Computed properties of Ta2WAl (P4/mmm)

This crystal was built from Ta2WMo (P4/mmm) by replacing Mo by Al.

Method
Structure relaxed by r2SCAN in our DFT code. Relaxed separately: PBEsol (our DFT code).

Computing times, on virtual CPUs of a shared AMD EPYC server
Method | k-points | One run
r2SCAN (our DFT code) | 12×12×6 | 32 s on 1 CPU
PBEsol (our DFT code) | 12×12×6 | 15 s on 1 CPU
LAK (VASP) | 12×12×6 | not given
HSE06 (our DFT code) | 10×10×5 | 53 s on 2 CPUs
One run is the wall time to compute the 4-atom cell from scratch, at fixed geometry with those k-points, plus any analysis of its bands, orbitals and charges, which differs between methods.

The plasma energy is the unscreened one, from the bands' slopes on the Fermi surface, which was sampled on a fine grid of its own, and not on the k-mesh. It is not the plasmon's energy, which is shifted by transitions between bands. Among metals that have been measured, Drude fits to optical data mostly come within 10% of such values for simple and noble metals. They are up to about 40% lower for transition metals and their compounds, and lower still for strongly correlated ones. The mean over directions is a root mean square, and can be far from the value in any one direction: here the values in the basal plane and along c differ by a factor of up to 1.5. Spin-orbit coupling can matter with Ta and W: in tests on metals with 5d elements, it lowered the plasma energy by 5% typically and 17% at most. The resistivity is only the part that phonons cause in a perfect, ordered crystal, by the Boltzmann equation with harmonic phonons and no thermal expansion. In tests, half of 74 compounds measured 1.1 to 2 times r2SCAN's value, or 1.2 to 2.1 times PBEsol's, in part from their defects. A quarter measured more, carbides often several times as much, and a few about a third less than was computed. Spin-orbit coupling is left out, and can matter with Ta or W: in tests with Ta, W, Re, Ir and Pt, leaving it out put the resistivity 4 to 36% low. The mean over directions is the inverse of the mean conductivity, and is near a polycrystal's value.

Properties
Property | r2SCAN | PBEsol
Formation energy (eV/atom) | −0.151 | −0.109
Volume per atom (Å³) | 16.78 | 16.54
Resistivity from phonons at 300 K (mean over directions), in μΩ cm | 24.1 | 24.3
Drude plasma energy (mean over directions), in eV | 3.58 | 3.82

It has no band gap in r2SCAN, and the states at the Fermi level are mainly Ta d. It has none in HSE06 either. The force field EAM has no result, as it relaxes the crystal to another structure.

Stability
At 0 K, r2SCAN finds no imaginary vibration in a supercell of 128 atoms.

Structure
The crystal is tetragonal (P4/mmm). Its primitive cell in extended XYZ format, in Å:
4
Lattice="3.3337 0 0 0 3.3337 0 0 0 6.0393" pbc="T T T"
Al 1.667 1.667 3.02
Ta 0 0 1.489
Ta 0 0 4.551
W 1.667 1.667 0